Relaxed structures: CdSnO3

In CdSnO3, one Sn atom in 8 was replaced by Si or V. All runs used one cell of 40 atoms, in which the atoms and the lattice relaxed.

Si substituting for Sn in CdSnO3 (R-3), 1 in 8, relaxed in r2SCAN:
{"group": "R3", "cell": {"a": 10.812, "c": 15.034}, "sites": [["Cd", "3a", 0, 0, 0.134], ["Cd", "3a", 0, 0, 0.8664], ["Cd", "9b", 0.1666, 0.829, 0.4658], ["Cd", "9b", 0.1676, 0.3437, 0.2001], ["O", "9b", 0.0053, 0.8131, 0.0747], ["O", "9b", 0.0097, 0.8693, 0.7395], ["O", "9b", 0.0103, 0.3184, 0.0767], ["O", "9b", 0.0166, 0.1496, 0.601], ["O", "9b", 0.0262, 0.679, 0.5876], ["O", "9b", 0.1466, 0.4664, 0.588], ["O", "9b", 0.1573, 0.0135, 0.2565], ["O", "9b", 0.1769, 0.1526, 0.4095], ["Si", "3a", 0, 0, 0.6619], ["Sn", "3a", 0, 0, 0.3447], ["Sn", "9b", 0.0014, 0.5018, 0.6538], ["Sn", "9b", 0.0108, 0.5049, 0.3447]]}

Si substituting for Sn in CdSnO3 (R-3), 1 in 8, relaxed in PBEsol:
{"group": "R3", "cell": {"a": 10.826, "c": 14.97}, "sites": [["Cd", "3a", 0, 0, 0.1333], ["Cd", "3a", 0, 0, 0.8676], ["Cd", "9b", 0.1669, 0.8289, 0.4649], ["Cd", "9b", 0.1676, 0.3441, 0.2007], ["O", "9b", 0.0057, 0.8136, 0.0753], ["O", "9b", 0.0096, 0.8696, 0.7403], ["O", "9b", 0.0111, 0.3189, 0.0773], ["O", "9b", 0.0164, 0.1496, 0.6006], ["O", "9b", 0.0262, 0.6797, 0.5867], ["O", "9b", 0.1472, 0.4667, 0.5872], ["O", "9b", 0.1569, 0.0129, 0.2557], ["O", "9b", 0.1774, 0.1534, 0.4102], ["Si", "3a", 0, 0, 0.6623], ["Sn", "3a", 0, 0, 0.345], ["Sn", "9b", 0.0014, 0.502, 0.6534], ["Sn", "9b", 0.0107, 0.5047, 0.3449]]}

Si substituting for Sn in CdSnO3 (R-3), 1 in 8, relaxed in r2SCAN+D3(BJ):
{"group": "R3", "cell": {"a": 10.789, "c": 14.953}, "sites": [["Cd", "3a", 0, 0, 0.1338], ["Cd", "3a", 0, 0, 0.8666], ["Cd", "9b", 0.1664, 0.8293, 0.4659], ["Cd", "9b", 0.1675, 0.3436, 0.2003], ["O", "9b", 0.0055, 0.813, 0.0751], ["O", "9b", 0.0091, 0.869, 0.7395], ["O", "9b", 0.0102, 0.3183, 0.0769], ["O", "9b", 0.0172, 0.1499, 0.6003], ["O", "9b", 0.0262, 0.6788, 0.5874], ["O", "9b", 0.1468, 0.4664, 0.5878], ["O", "9b", 0.1573, 0.0135, 0.2562], ["O", "9b", 0.177, 0.1524, 0.4098], ["Si", "3a", 0, 0, 0.6616], ["Sn", "3a", 0, 0, 0.3448], ["Sn", "9b", 0.0014, 0.5017, 0.6537], ["Sn", "9b", 0.0109, 0.5051, 0.3449]]}

V substituting for Sn in CdSnO3 (R-3), 1 in 8, spin-polarized, relaxed in r2SCAN:
{"group": "R3", "cell": {"a": 10.89, "c": 14.989}, "sites": [["Cd", "3a", 0, 0, 0.1345], ["Cd", "3a", 0, 0, 0.8629], ["Cd", "9b", 0.1663, 0.8299, 0.467], ["Cd", "9b", 0.1673, 0.3393, 0.1994], ["O", "9b", 0.0093, 0.8167, 0.0761], ["O", "9b", 0.0101, 0.319, 0.0766], ["O", "9b", 0.0149, 0.8641, 0.7415], ["O", "9b", 0.025, 0.1638, 0.5946], ["O", "9b", 0.0251, 0.6772, 0.5891], ["O", "9b", 0.1496, 0.4706, 0.5892], ["O", "9b", 0.1566, 0.0135, 0.257], ["O", "9b", 0.1771, 0.1518, 0.4101], ["Sn", "3a", 0, 0, 0.346], ["Sn", "9b", 0.0006, 0.5002, 0.6538], ["Sn", "9b", 0.0039, 0.5024, 0.3461], ["V", "3a", 0, 0, 0.6554]]}

V substituting for Sn in CdSnO3 (R-3), 1 in 8, spin-polarized, relaxed in PBEsol:
{"group": "R3", "cell": {"a": 10.91, "c": 14.96}, "sites": [["Cd", "3a", 0, 0, 0.1343], ["Cd", "3a", 0, 0, 0.8652], ["Cd", "9b", 0.1664, 0.3378, 0.1987], ["Cd", "9b", 0.167, 0.827, 0.4649], ["O", "9b", 0.0101, 0.8176, 0.0765], ["O", "9b", 0.0114, 0.3209, 0.0771], ["O", "9b", 0.0175, 0.8687, 0.7426], ["O", "9b", 0.0206, 0.1575, 0.5962], ["O", "9b", 0.0256, 0.6801, 0.5885], ["O", "9b", 0.1489, 0.4687, 0.5883], ["O", "9b", 0.1561, 0.0131, 0.2563], ["O", "9b", 0.1777, 0.1536, 0.4111], ["Sn", "3a", 0, 0, 0.3469], ["Sn", "9b", 0.0002, 0.5008, 0.653], ["Sn", "9b", 0.0036, 0.5018, 0.3472], ["V", "3a", 0, 0, 0.6527]]}

V substituting for Sn in CdSnO3 (R-3), 1 in 8, spin-polarized, relaxed in r2SCAN+D3(BJ):
{"group": "R3", "cell": {"a": 10.867, "c": 14.909}, "sites": [["Cd", "3a", 0, 0, 0.1343], ["Cd", "3a", 0, 0, 0.8632], ["Cd", "9b", 0.1661, 0.83, 0.4669], ["Cd", "9b", 0.1672, 0.3394, 0.1996], ["O", "9b", 0.0095, 0.8167, 0.0764], ["O", "9b", 0.01, 0.3189, 0.0769], ["O", "9b", 0.0147, 0.864, 0.7417], ["O", "9b", 0.0251, 0.6771, 0.5889], ["O", "9b", 0.0253, 0.164, 0.5941], ["O", "9b", 0.1497, 0.4706, 0.589], ["O", "9b", 0.1565, 0.0134, 0.2567], ["O", "9b", 0.1772, 0.1517, 0.4103], ["Sn", "3a", 0, 0, 0.3461], ["Sn", "9b", 0.0006, 0.5002, 0.6536], ["Sn", "9b", 0.0038, 0.5025, 0.3463], ["V", "3a", 0, 0, 0.6552]]}
